Relaxed structures: ZrPbPBr

Sheets with different numbers of (010) layers were taken from layered ZrPbPBr, stacked as in the bulk. Indices refer to the conventional cell of the ordered crystal (Pmn21). Each sheet stands free in vacuum, and its atoms and in-plane lattice relaxed.

A sheet of ZrPbPBr (Pmn21), 1 layer, relaxed in PBE+D3(BJ) (GPAW):
8
Lattice="3.5761 0 0 0 6.0514 0 0 0 20.4324" pbc="T T F"
Br 0 1.679 6.461
Pb 0 4.654 8.233
Zr 1.788 2.052 8.556
P 0 0.692 9.88
P 1.788 3.718 10.552
Zr 0 5.078 11.876
Pb 1.788 1.628 12.199
Br 1.788 4.705 13.971

A sheet of ZrPbPBr (Pmn21), 2 layers, relaxed in PBE+D3(BJ) (GPAW):
16
Lattice="3.5708 0 0 0 6.0683 0 0 0 29.5947" pbc="T T F"
Br 0 1.687 6.491
Pb 0 4.664 8.273
Zr 1.785 2.06 8.586
P 0 0.696 9.91
P 1.785 3.723 10.585
Zr 0 5.094 11.896
Pb 1.785 1.632 12.24
Br 1.785 4.717 13.987
Br 0 1.682 15.608
Pb 0 4.667 17.355
Zr 1.785 2.06 17.699
P 0 0.689 19.009
P 1.785 3.73 19.685
Zr 0 5.094 21.009
Pb 1.785 1.63 21.321
Br 1.785 4.721 23.103
